Relaxed structures: Hf3Ti2Sb3

The amount of Nb in Hf3Ti2Sb3 was varied, by putting it in place of one Ti atom in cells of 32 and 16 atoms. In each cell the atoms and the lattice relaxed.

Hf3Ti2Sb3 (P63/mcm), relaxed in PBEsol:
{"group": "P6_3/mcm", "cell": {"a": 8.155, "c": 5.465}, "sites": [["Hf", "6g", 0, 0.2351, 0.25], ["Sb", "6g", 0, 0.4001, 0.75], ["Ti", "4d", "1/3", "2/3", 0]]}

Hf3Ti2Sb3 (P63/mcm), relaxed in HSEsol:
{"group": "P6_3/mcm", "cell": {"a": 8.139, "c": 5.455}, "sites": [["Hf", "6g", 0, 0.241, 0.25], ["Sb", "6g", 0, 0.3981, 0.75], ["Ti", "4d", "1/3", "2/3", 0]]}

Hf3Ti2Sb3 (P63/mcm), relaxed in HSE06:
{"group": "P6_3/mcm", "cell": {"a": 8.209, "c": 5.501}, "sites": [["Hf", "6g", 0, 0.2415, 0.25], ["Sb", "6g", 0, 0.3977, 0.75], ["Ti", "4d", "1/3", "2/3", 0]]}

Nb substituting for Ti in Hf3Ti2Sb3 (P63/mcm), 12.5% Nb, relaxed in r2SCAN:
{"group": "P312", "cell": {"a": 8.228, "c": 11.045}, "sites": [["Hf", "6l", 0.0016, 0.2465, 0.1256], ["Hf", "6l", 0.2313, 0.0001, 0.6238], ["Nb", "1c", "1/3", "2/3", 0], ["Sb", "6l", 0.0002, 0.4011, 0.3747], ["Sb", "6l", 0.396, 0.0033, 0.8747], ["Ti", "1d", "1/3", "2/3", 0.5], ["Ti", "1e", "2/3", "1/3", 0], ["Ti", "1f", "2/3", "1/3", 0.5], ["Ti", "2h", "1/3", "2/3", 0.2494], ["Ti", "2i", "2/3", "1/3", 0.2497]]}

Nb substituting for Ti in Hf3Ti2Sb3 (P63/mcm), 12.5% Nb, relaxed in PBEsol:
{"group": "P312", "cell": {"a": 8.161, "c": 10.943}, "sites": [["Hf", "6l", 0.0014, 0.2395, 0.1246], ["Hf", "6l", 0.2332, 0.0001, 0.6242], ["Nb", "1c", "1/3", "2/3", 0], ["Sb", "6l", 0.0002, 0.4007, 0.3748], ["Sb", "6l", 0.3996, 0.0031, 0.8742], ["Ti", "1d", "1/3", "2/3", 0.5], ["Ti", "1e", "2/3", "1/3", 0], ["Ti", "1f", "2/3", "1/3", 0.5], ["Ti", "2h", "1/3", "2/3", 0.2499], ["Ti", "2i", "2/3", "1/3", 0.2504]]}

Nb substituting for Ti in Hf3Ti2Sb3 (P63/mcm), 12.5% Nb, relaxed in HSEsol:
{"group": "P312", "cell": {"a": 8.148, "c": 10.926}, "sites": [["Hf", "6l", 0, 0.2354, 0.6237], ["Hf", "6l", 0.0015, 0.2486, 0.1261], ["Nb", "1c", "1/3", "2/3", 0], ["Sb", "6l", 0, 0.4006, 0.3746], ["Sb", "6l", 0.3957, 0.0031, 0.8752], ["Ti", "1d", "1/3", "2/3", 0.5], ["Ti", "1e", "2/3", "1/3", 0], ["Ti", "1f", "2/3", "1/3", 0.5], ["Ti", "2h", "1/3", "2/3", 0.25], ["Ti", "2i", "2/3", "1/3", 0.2496]]}

Nb substituting for Ti in Hf3Ti2Sb3 (P63/mcm), 12.5% Nb, relaxed in HSE06:
{"group": "P312", "cell": {"a": 8.218, "c": 11.015}, "sites": [["Hf", "6l", 0.0001, 0.2348, 0.6234], ["Hf", "6l", 0.0013, 0.2494, 0.126], ["Nb", "1c", "1/3", "2/3", 0], ["Sb", "6l", 0.3948, 0.0029, 0.8754], ["Sb", "6l", 0.4007, 0, 0.3745], ["Ti", "1d", "1/3", "2/3", 0.5], ["Ti", "1e", "2/3", "1/3", 0], ["Ti", "1f", "2/3", "1/3", 0.5], ["Ti", "2h", "1/3", "2/3", 0.2501], ["Ti", "2i", "2/3", "1/3", 0.2494]]}

Nb substituting for Ti in Hf3Ti2Sb3 (P63/mcm), 25% Nb, relaxed in r2SCAN:
{"group": "P312", "cell": {"a": 8.233, "c": 5.525}, "sites": [["Hf", "6l", 0.4271, 0.0952, 0.2475], ["Nb", "1a", 0, 0, 0], ["Sb", "6l", 0.0653, 0.3363, 0.7482], ["Ti", "1b", 0, 0, 0.5], ["Ti", "1c", "1/3", "2/3", 0], ["Ti", "1d", "1/3", "2/3", 0.5]]}

Nb substituting for Ti in Hf3Ti2Sb3 (P63/mcm), 25% Nb, relaxed in PBEsol:
{"group": "P312", "cell": {"a": 8.168, "c": 5.477}, "sites": [["Hf", "6l", 0.4294, 0.0972, 0.2476], ["Nb", "1a", 0, 0, 0], ["Sb", "6l", 0.0666, 0.3362, 0.7481], ["Ti", "1b", 0, 0, 0.5], ["Ti", "1c", "1/3", "2/3", 0], ["Ti", "1d", "1/3", "2/3", 0.5]]}

Nb substituting for Ti in Hf3Ti2Sb3 (P63/mcm), 25% Nb, relaxed in HSEsol:
{"group": "P312", "cell": {"a": 8.154, "c": 5.467}, "sites": [["Hf", "6l", 0.0914, 0.4233, 0.752], ["Nb", "1a", 0, 0, 0], ["Sb", "6l", 0.3363, 0.0647, 0.2514], ["Ti", "1b", 0, 0, 0.5], ["Ti", "1e", "2/3", "1/3", 0], ["Ti", "1f", "2/3", "1/3", 0.5]]}

Nb substituting for Ti in Hf3Ti2Sb3 (P63/mcm), 25% Nb, relaxed in HSE06:
{"group": "P312", "cell": {"a": 8.221, "c": 5.51}, "sites": [["Hf", "6l", 0.0911, 0.4231, 0.7518], ["Nb", "1a", 0, 0, 0], ["Sb", "6l", 0.3362, 0.0643, 0.2511], ["Ti", "1b", 0, 0, 0.5], ["Ti", "1e", "2/3", "1/3", 0], ["Ti", "1f", "2/3", "1/3", 0.5]]}
